Relaxed structures: Cd4ZnS5

Films of Cd4ZnS5 with (11-20) faces were cut to different thicknesses. Each has the bulk's composition, and bare surfaces. Indices refer to the conventional cell of the ordered crystal (R3m). The in-plane lattice was held at the bulk's, and all atoms relaxed.

Cd4ZnS5 (R3m), relaxed in HSE06:
{"group": "R3m", "cell": {"a": 4.092, "c": 50.403}, "sites": [["Cd", "3a", 0, 0, 0.0001], ["Cd", "3a", 0, 0, 0.4018], ["Cd", "3a", 0, 0, 0.5983], ["Cd", "3a", 0, 0, 0.8036], ["S", "3a", 0, 0, 0.1547], ["S", "3a", 0, 0, 0.3515], ["S", "3a", 0, 0, 0.5478], ["S", "3a", 0, 0, 0.7532], ["S", "3a", 0, 0, 0.9497], ["Zn", "3a", 0, 0, 0.2012]]}

The (11-20) surface of Cd4ZnS5 (R3m), 4.0 Å film, relaxed in HSE06:
20
Lattice="16.9658 -0.0041 0 -0.9851 7.018 0 0 0 15.0223" pbc="T T F"
S 4.248 1.666 6.287
S 14.185 2.893 6.283
S 7.294 4.561 6.315
S 0.238 5.794 6.284
S 11.036 0.14 6.584
Cd 6.469 2.375 7.105
Cd 16.395 3.611 7.13
Cd 2.457 6.498 7.117
Cd 13.326 0.788 7.243
Zn 9.332 5.071 7.172
Cd 12.833 4.297 7.779
Cd 16.888 0.102 7.892
Zn 9.825 1.562 7.85
Cd 2.949 2.989 7.905
Cd 5.977 5.884 7.917
S 10.543 3.649 8.438
S 7.786 1.052 8.708
S 0.731 2.285 8.739
S 3.755 5.175 8.735
S 13.693 6.402 8.739

The (11-20) surface of Cd4ZnS5 (R3m), 4.0 Å film, relaxed in PBEsol:
20
Lattice="16.7984 0 0 -0.9737 6.9369 0 0 0 15.0223" pbc="T T F"
S 4.214 1.641 6.271
S 14.047 2.866 6.269
S 7.231 4.504 6.297
S 0.241 5.729 6.268
S 10.92 0.142 6.574
Cd 6.407 2.347 7.132
Cd 2.433 6.423 7.146
Cd 16.23 3.579 7.154
Zn 9.238 5.015 7.184
Cd 13.19 0.787 7.261
Zn 9.725 1.547 7.839
Cd 12.703 4.256 7.761
Cd 16.717 0.11 7.868
Cd 2.919 2.954 7.876
Cd 5.92 5.815 7.89
S 10.433 3.611 8.448
S 7.718 1.036 8.725
S 0.727 2.26 8.754
S 3.727 5.109 8.752
S 13.56 6.334 8.753

The (11-20) surface of Cd4ZnS5 (R3m), 4.0 Å film, relaxed in r2SCAN:
20
Lattice="16.9556 0.0022 0 -0.9819 6.9952 0 0 0 15.0223" pbc="T T F"
S 4.256 1.657 6.273
S 14.185 2.878 6.272
S 7.3 4.555 6.3
S 0.247 5.773 6.27
S 11.019 0.14 6.601
Cd 6.467 2.38 7.121
Cd 16.383 3.609 7.147
Cd 2.457 6.479 7.137
Zn 9.318 5.059 7.176
Cd 13.311 0.791 7.267
Zn 9.809 1.561 7.846
Cd 12.82 4.288 7.755
Cd 16.874 0.112 7.875
Cd 2.947 2.982 7.885
Cd 5.976 5.877 7.901
S 10.528 3.638 8.421
S 7.791 1.058 8.722
S 3.765 5.155 8.749
S 0.738 2.275 8.752
S 13.694 6.376 8.75

The (11-20) surface of Cd4ZnS5 (R3m), 6.1 Å film, relaxed in HSE06:
30
Lattice="16.9658 -0.0041 0 -0.9851 7.018 0 0 0 17.0445" pbc="T T F"
S 4.143 1.78 6.314
S 13.987 3.11 6.323
S 7.262 4.613 6.343
S 0.107 5.945 6.313
S 10.921 0.228 6.556
Cd 13.295 0.81 6.821
Cd 6.499 2.316 6.769
Cd 16.346 3.637 6.779
Cd 2.461 6.484 6.772
Zn 9.382 5.075 6.986
S 7.751 1.02 8.522
Zn 10.098 1.262 8.522
S 0.677 2.364 8.522
Cd 3.233 2.694 8.522
S 10.495 3.703 8.522
Cd 13.059 4.042 8.522
S 3.742 5.201 8.522
Cd 6.284 5.536 8.522
S 13.634 6.527 8.522
Cd -0.786 6.869 8.522
Zn 9.382 5.075 10.059
Cd 13.295 0.81 10.224
Cd 6.499 2.316 10.276
Cd 16.346 3.637 10.265
Cd 2.461 6.484 10.272
S 10.921 0.228 10.489
S 4.143 1.78 10.73
S 13.987 3.11 10.722
S 7.262 4.613 10.701
S 0.107 5.945 10.731

The (11-20) surface of Cd4ZnS5 (R3m), 6.1 Å film, relaxed in PBEsol:
30
Lattice="16.7984 0 0 -0.9737 6.9369 0 0 0 17.0445" pbc="T T F"
S 4.091 1.77 6.308
S 13.838 3.088 6.318
S 7.198 4.571 6.339
S 0.104 5.883 6.309
S 10.798 0.231 6.564
Cd 6.42 2.305 6.82
Cd 16.172 3.606 6.832
Cd 2.431 6.416 6.827
Cd 13.151 0.815 6.877
Zn 9.284 5.022 7.038
S 7.689 1.001 8.522
Zn 10.01 1.245 8.522
S 0.687 2.322 8.522
Cd 3.22 2.64 8.522
S 10.4 3.644 8.522
Cd 12.943 3.977 8.522
S 3.733 5.126 8.522
Cd 6.253 5.456 8.522
S 13.519 6.44 8.522
Cd -0.754 6.765 8.522
Zn 9.284 5.022 10.007
Cd 13.151 0.815 10.168
Cd 6.42 2.305 10.225
Cd 16.172 3.606 10.212
Cd 2.431 6.416 10.217
S 10.798 0.231 10.481
S 4.091 1.77 10.737
S 13.838 3.088 10.726
S 7.198 4.571 10.705
S 0.104 5.883 10.736

The (11-20) surface of Cd4ZnS5 (R3m), 6.1 Å film, relaxed in r2SCAN:
30
Lattice="16.9556 0.0022 0 -0.9819 6.9952 0 0 0 17.0445" pbc="T T F"
S 4.14 1.782 6.303
S 13.969 3.109 6.313
S 7.274 4.606 6.335
S 0.109 5.929 6.302
S 10.903 0.229 6.566
Cd 13.277 0.814 6.845
Cd 6.492 2.318 6.786
Cd 16.324 3.635 6.799
Cd 2.458 6.467 6.792
Zn 9.37 5.068 7.015
S 7.761 1.017 8.522
Zn 10.093 1.261 8.522
S 0.688 2.353 8.522
Cd 3.244 2.674 8.522
S 10.483 3.687 8.522
Cd 13.049 4.021 8.522
S 3.761 5.181 8.522
Cd 6.302 5.511 8.522
S 13.642 6.502 8.522
Cd -0.767 6.835 8.522
Zn 9.37 5.068 10.03
Cd 13.277 0.814 10.199
Cd 16.324 3.635 10.245
Cd 6.492 2.318 10.258
Cd 2.458 6.467 10.253
S 10.903 0.229 10.478
S 4.14 1.782 10.742
S 13.969 3.109 10.731
S 7.274 4.606 10.71
S 0.109 5.929 10.743

The (11-20) surface of Cd4ZnS5 (R3m), 8.1 Å film, relaxed in HSE06:
40
Lattice="16.9658 -0.0041 0 -0.9851 7.018 0 0 0 19.0668" pbc="T T F"
S 4.175 1.77 6.243
S 13.995 3.089 6.241
S 0.096 5.94 6.242
S 7.288 4.602 6.285
S 10.913 0.231 6.616
Cd 2.411 6.526 6.844
Cd 6.491 2.347 6.867
Cd 16.312 3.667 6.859
Cd 13.269 0.856 6.964
Zn 9.344 5.092 7.108
Cd 3.178 2.76 8.324
Cd 12.998 4.1 8.317
Cd 6.2 5.61 8.312
Cd -0.859 6.928 8.344
Zn 10.059 1.327 8.476
S 7.726 1.054 8.602
S 0.656 2.392 8.553
S 10.474 3.731 8.59
S 3.691 5.242 8.558
S 13.594 6.551 8.614
S 10.966 0.222 10.477
S 4.183 1.733 10.509
S 14.086 3.042 10.452
S 7.233 4.563 10.465
S 0.164 5.901 10.513
Zn 9.567 4.836 10.591
Cd 13.491 0.591 10.75
Cd -0.366 3.419 10.722
Cd 2.685 6.269 10.743
Cd 6.693 2.101 10.754
Zn 9.836 1.583 11.959
Cd 12.776 4.365 12.103
Cd 16.804 0.158 12.207
Cd 2.903 3.017 12.223
Cd 5.998 5.857 12.199
S 10.42 3.74 12.45
S 7.78 1.093 12.782
S 0.588 2.431 12.825
S 3.683 5.279 12.824
S 13.503 6.598 12.825

The (11-20) surface of Cd4ZnS5 (R3m), 8.1 Å film, relaxed in PBEsol:
40
Lattice="16.7984 0 0 -0.9737 6.9369 0 0 0 19.0668" pbc="T T F"
S 4.135 1.753 6.245
S 13.854 3.061 6.246
S 0.092 5.876 6.246
S 7.225 4.554 6.289
S 10.792 0.236 6.643
Cd 6.415 2.335 6.936
Cd 16.135 3.642 6.931
Cd 2.373 6.465 6.915
Cd 13.123 0.868 7.043
Zn 9.241 5.041 7.164
Cd 3.159 2.717 8.325
Cd 12.871 4.047 8.317
Cd 6.152 5.536 8.312
Cd -0.84 6.837 8.347
Zn 9.969 1.311 8.5
S 7.662 1.037 8.626
S 0.663 2.358 8.576
S 10.371 3.681 8.605
S 3.667 5.175 8.581
S 13.471 6.47 8.643
S 13.958 3.002 10.424
S 7.175 4.505 10.441
S 10.858 0.212 10.461
S 4.154 1.706 10.486
S 0.176 5.826 10.49
Zn 9.482 4.78 10.567
Cd -0.353 3.369 10.72
Cd 2.672 6.185 10.741
Cd 13.358 0.579 10.75
Cd 6.639 2.068 10.755
Zn 9.727 1.573 11.903
Cd 12.636 4.337 12.024
Cd 16.622 0.174 12.135
Cd 5.928 5.804 12.131
Cd 2.86 2.996 12.152
S 10.305 3.704 12.424
S 7.712 1.085 12.778
S 0.579 2.408 12.821
S 3.648 5.222 12.821
S 13.367 6.529 12.82

The (11-20) surface of Cd4ZnS5 (R3m), 8.1 Å film, relaxed in r2SCAN:
40
Lattice="16.9556 0.0022 0 -0.9819 6.9952 0 0 0 19.0668" pbc="T T F"
S 4.181 1.767 6.231
S 13.984 3.083 6.228
S 0.095 5.923 6.231
S 7.302 4.592 6.274
S 10.896 0.233 6.642
Cd 6.486 2.352 6.897
Cd 16.288 3.668 6.89
Cd 2.399 6.515 6.873
Cd 13.25 0.868 7.008
Zn 9.329 5.084 7.135
Cd 3.187 2.746 8.317
Cd 12.983 4.086 8.304
Cd 6.207 5.592 8.3
Cd -0.851 6.898 8.341
Zn 10.054 1.325 8.492
S 7.734 1.053 8.617
S 0.668 2.381 8.562
S 10.46 3.717 8.59
S 3.701 5.226 8.567
S 13.594 6.527 8.635
S 14.085 3.029 10.432
S 7.244 4.551 10.449
S 10.951 0.22 10.477
S 4.192 1.728 10.5
S 0.177 5.879 10.505
Zn 9.563 4.823 10.574
Cd -0.36 3.4 10.726
Cd 2.696 6.244 10.75
Cd 13.474 0.588 10.763
Cd 6.698 2.094 10.767
Zn 9.819 1.587 11.931
Cd 12.759 4.366 12.059
Cd 16.779 0.17 12.176
Cd 2.89 3.018 12.194
Cd 5.995 5.849 12.169
S 10.405 3.73 12.425
S 7.793 1.095 12.793
S 0.586 2.425 12.836
S 3.69 5.265 12.836
S 13.493 6.58 12.839
